Relaxed structures: InS

The amount of As in InS was varied, by putting it in place of one S atom in cells of 32, 16 and 8 atoms. In each cell the atoms and the lattice relaxed.

As substituting for S in InS (Pnnm), 6.25% As, relaxed in PBE (GPAW) (doubtful):
32
Lattice="-5.055 -0.0578 -8.0077 5.055 0.0578 -8.0077 -0.1259 -10.5055 0" pbc="T T T"
S -0.42 -6.937 -12.016
S 0.255 -3.67 -11.972
In -0.668 -1.324 -12.001
In 0.458 -9.303 -11.935
S 2.141 -8.821 -10.053
S -2.914 -8.878 -9.966
In -1.953 -6.53 -9.988
In 3.102 -6.472 -10.031
In -3.178 -3.996 -10.022
In 1.877 -3.939 -9.997
S -2.23 -1.648 -10.017
S 2.825 -1.59 -10.003
In -4.597 -9.361 -8.084
In -0.618 -1.189 -8.059
In 0.601 -9.231 -8.048
S -0.408 -6.898 -7.98
S 4.635 -6.879 -8.004
S -4.8 -3.728 -8.047
S 0.307 -3.559 -8.006
In 4.387 -1.266 -8.018
S -3.013 -9.161 -6.006
S 2.127 -8.85 -6.006
In -2.033 -6.658 -6.006
In 3.056 -6.5 -6.006
In -3.237 -3.921 -6.006
In 1.855 -3.948 -6.006
S 2.848 -1.611 -6.006
As -2.301 -1.338 -6.006
In 0.601 -9.231 -3.963
S -0.408 -6.898 -4.032
S 0.307 -3.559 -4.006
In -0.618 -1.189 -3.953

As substituting for S in InS (Pnnm), 12.5% As, spin-polarized, relaxed in PBE (GPAW):
16
Lattice="-4.8086 -0.0661 -4.041 4.8086 0.0661 -4.041 -0.14 -10.6676 0" pbc="T T T"
S 2.101 -9.04 -6.061
In -1.897 -6.663 -6.061
In 1.698 -3.999 -6.061
S -2.174 -1.683 -6.061
S -4.657 -3.77 -4.087
In -0.602 -1.275 -4.079
In -4.292 -9.466 -4.036
In 0.517 -9.4 -4.046
S -0.328 -7.008 -4.046
S 4.48 -6.942 -4.036
S 0.152 -3.704 -3.995
In 4.207 -1.209 -4.003
S 2.081 -9.005 -2.02
In -1.9 -6.658 -2.02
In 1.772 -4.013 -2.02
As -2.278 -1.507 -2.02

As substituting for S in InS (Pnnm), 25% As, relaxed in PBE (GPAW):
8
Lattice="0 0 4.0874 5.5999 0.2375 0 0.5267 9.9901 0" pbc="T T T"
In 0.814 1.097 0
S 5.199 3.555 0
S 0.894 6.523 0
In 5.358 9.005 0
S 2.445 1.5 2.044
In 3.659 3.838 2.044
In 2.465 6.486 2.044
As 3.673 8.906 2.044
